Trigonal RbRuO3 from first principles

This crystal was modelled from KRuO3 (R-3) by replacing K by Rb.

Method
r2SCAN: meta-GGA DFT (VASP), gave the structure
SevenNet-l3i5: machine-learned potential, relaxed for itself

Computing times, on virtual CPUs of a shared Intel Xeon server
Method | k-points | One run
r2SCAN (VASP) | 8×8×8 | not given
HSE06 (VASP) | 4×4×4 | not given
SevenNet-l3i5 | n/a | under 1 s on 1 CPU
PBEsol+DMFT (w2dynamics) | 8×8×8 | 10 min on 8 CPUs
One run is the wall time to compute the 10-atom cell from scratch, at fixed geometry with those k-points, plus any analysis of its bands, orbitals and charges, which differs between methods. DMFT's k-points and times are for primitive cells, which can have fewer atoms, and one run covers its bands and all the iterations of its loop.

The density of states is a broadened average over interpolated bands, and can be 20% or more from the value at the Fermi level itself.

Properties
Formation energy (eV/atom): r2SCAN gives −1.370, SevenNet-l3i5 gives −1.125
Volume per atom (Å³): r2SCAN gives 15.28, SevenNet-l3i5 gives 15.79
Bulk modulus (GPa): SevenNet-l3i5 gives 54
Density of states at E_F (states/eV per atom): r2SCAN gives 0.49

It has no band gap in r2SCAN, and the states at the Fermi level are mainly Ru d and O p. Dynamical mean-field theory (PBEsol+DMFT in w2dynamics; U = 4.8 eV and J = 0.62 eV on Ru d; a static U of 8 eV on O p) describes the paramagnet at 600 K. Such results depend on U and J, and some true Mott insulators stay metals. The paramagnet is a Fermi liquid. It has a mass enhancement of 1.3 and no large unscreened d moment.

Stability
At 0 K, SevenNet-l3i5 finds it unstable, with imaginary vibration at the zone centre (down to 144i cm⁻¹).

Structure
The crystal is trigonal (R-3m). Its primitive cell in extended XYZ format, in Å:
10
Lattice="-2.7007 -1.5592 -6.0459 0 3.1185 -6.0459 2.7007 -1.5592 -6.0459" pbc="T T T"
O -1.356 0.783 -7.217
O 1.356 -0.783 -10.921
O 0 -1.566 -7.217
O 0 1.566 -10.921
O 1.356 0.783 -7.217
O -1.356 -0.783 -10.921
Rb 0 0 -15.864
Rb 0 0 -2.274
Ru 0 0 -12.084
Ru 0 0 -6.054